Relaxed structures: Ru5Ir6Co

Films of Ru5Ir6Co with (001) faces were cut to different thicknesses. Each has the bulk's composition, and bare surfaces. Indices refer to the conventional cell of the ordered crystal (Immm). On the tetragonal axes of the simpler crystal in which Co and Ru aren't told apart, (001) is of the type {110}. The in-plane lattice was held at the bulk's, and all atoms relaxed.

The (001) surface of Ru5Ir6Co (Immm), 5.7 Å film, spin-polarized, relaxed in r2SCAN (doubtful):
12
Lattice="3.7923 0 0 0 7.6063 0 0 0 16.8226" pbc="T T F"
Ru 0 0 6.554
Ir 1.896 1.924 6.604
Ru 0 3.803 6.594
Ir 1.896 5.683 6.604
Ru 1.896 0 8.411
Ir 0 1.901 8.411
Co 1.896 3.803 8.411
Ir 0 5.706 8.411
Ir 1.896 1.924 10.218
Ru 0 3.803 10.229
Ir 1.896 5.683 10.218
Ru 0 0 10.269

The (001) surface of Ru5Ir6Co (Immm), 5.7 Å film, spin-polarized, relaxed in PBEsol:
12
Lattice="3.774 0 0 0 7.5474 0 0 0 16.8226" pbc="T T F"
Ru 0 0 6.572
Ir 1.887 1.928 6.619
Ru 0 3.774 6.605
Ir 1.887 5.619 6.619
Ru 1.887 0 8.411
Ir 0 1.893 8.411
Co 1.887 3.774 8.411
Ir 0 5.654 8.411
Ir 1.887 1.928 10.204
Ru 0 3.774 10.217
Ir 1.887 5.619 10.204
Ru 0 0 10.251

The (001) surface of Ru5Ir6Co (Immm), 11.3 Å film, spin-polarized, relaxed in r2SCAN:
24
Lattice="3.7923 0 0 0 7.6063 0 0 0 22.4905" pbc="T T F"
Ru 0 0 6.525
Ir 1.896 1.974 6.597
Ru 0 3.803 6.603
Ir 1.896 5.632 6.597
Ru 1.896 0 8.242
Ir 0 1.882 8.39
Co 1.896 3.803 8.4
Ir 0 5.724 8.39
Ir 1.896 1.894 10.294
Ru 0 3.803 10.328
Ir 1.896 5.712 10.294
Ru 0 0 10.365
Ru 1.896 3.803 12.125
Ru 1.896 0 12.162
Ir 0 1.909 12.197
Ir 0 5.698 12.197
Co 0 0 14.091
Ir 1.896 1.921 14.1
Ir 1.896 5.685 14.1
Ru 0 3.803 14.249
Ru 1.896 0 15.888
Ir 0 1.829 15.893
Ir 0 5.778 15.893
Ru 1.896 3.803 15.966

The (001) surface of Ru5Ir6Co (Immm), 11.3 Å film, spin-polarized, relaxed in PBEsol:
24
Lattice="3.774 0 0 0 7.5474 0 0 0 22.4905" pbc="T T F"
Ru 0 0 6.566
Ir 1.887 1.948 6.623
Ru 0 3.774 6.623
Ir 1.887 5.599 6.623
Ru 1.887 0 8.306
Ir 0 1.9 8.397
Co 1.887 3.774 8.38
Ir 0 5.647 8.397
Ir 1.887 1.889 10.297
Ru 0 3.774 10.336
Ir 1.887 5.658 10.297
Ru 0 0 10.353
Ru 1.887 3.774 12.138
Ru 1.887 0 12.155
Ir 0 1.885 12.193
Ir 0 5.663 12.193
Co 0 0 14.111
Ir 1.887 1.873 14.093
Ir 1.887 5.674 14.093
Ru 0 3.774 14.184
Ru 1.887 0 15.868
Ir 0 1.826 15.867
Ru 1.887 3.774 15.924
Ir 0 5.722 15.867

The (001) surface of Ru5Ir6Co (Immm), 17.0 Å film, spin-polarized, relaxed in r2SCAN:
36
Lattice="3.7923 0 0 0 7.6063 0 0 0 28.1584" pbc="T T F"
Ru 0 0 6.51
Ir 1.896 1.977 6.585
Ru 0 3.803 6.586
Ir 1.896 5.629 6.585
Ru 1.896 0 8.228
Ir 0 1.879 8.382
Co 1.896 3.803 8.392
Ir 0 5.727 8.382
Ru 0 0 10.345
Ir 1.896 1.894 10.283
Ru 0 3.803 10.295
Ir 1.896 5.712 10.283
Ru 1.896 3.803 12.137
Ru 1.896 0 12.16
Ir 0 1.899 12.193
Ir 0 5.707 12.193
Co 0 0 14.079
Ir 1.896 1.908 14.079
Ru 0 3.803 14.079
Ir 1.896 5.698 14.079
Ru 1.896 0 15.998
Ir 0 1.899 15.966
Ru 1.896 3.803 16.022
Ir 0 5.707 15.966
Ru 0 0 17.814
Ir 1.896 1.894 17.875
Ru 0 3.803 17.864
Ir 1.896 5.712 17.875
Ir 0 1.879 19.776
Co 1.896 3.803 19.766
Ir 0 5.727 19.776
Ru 1.896 0 19.93
Ru 0 0 21.648
Ir 1.896 1.977 21.573
Ru 0 3.803 21.573
Ir 1.896 5.629 21.573

The (001) surface of Ru5Ir6Co (Immm), 17.0 Å film, spin-polarized, relaxed in PBEsol:
36
Lattice="3.774 0 0 0 7.5474 0 0 0 28.1584" pbc="T T F"
Ru 0 0 6.569
Ir 1.887 1.949 6.622
Ru 0 3.774 6.626
Ir 1.887 5.598 6.622
Ru 1.887 0 8.314
Ir 0 1.9 8.401
Co 1.887 3.774 8.384
Ir 0 5.648 8.401
Ru 0 0 10.347
Ir 1.887 1.89 10.298
Ru 0 3.774 10.325
Ir 1.887 5.657 10.298
Ru 1.887 0 12.175
Ir 0 1.876 12.202
Ru 1.887 3.774 12.162
Ir 0 5.671 12.202
Co 0 0 14.079
Ir 1.887 1.862 14.079
Ru 0 3.774 14.079
Ir 1.887 5.685 14.079
Ru 1.887 0 15.983
Ir 0 1.876 15.957
Ru 1.887 3.774 15.996
Ir 0 5.671 15.957
Ru 0 0 17.811
Ru 0 3.774 17.833
Ir 1.887 1.89 17.861
Ir 1.887 5.657 17.861
Ru 1.887 0 19.845
Ir 0 1.9 19.757
Co 1.887 3.774 19.774
Ir 0 5.648 19.757
Ir 1.887 1.949 21.536
Ru 0 3.774 21.533
Ir 1.887 5.598 21.536
Ru 0 0 21.589
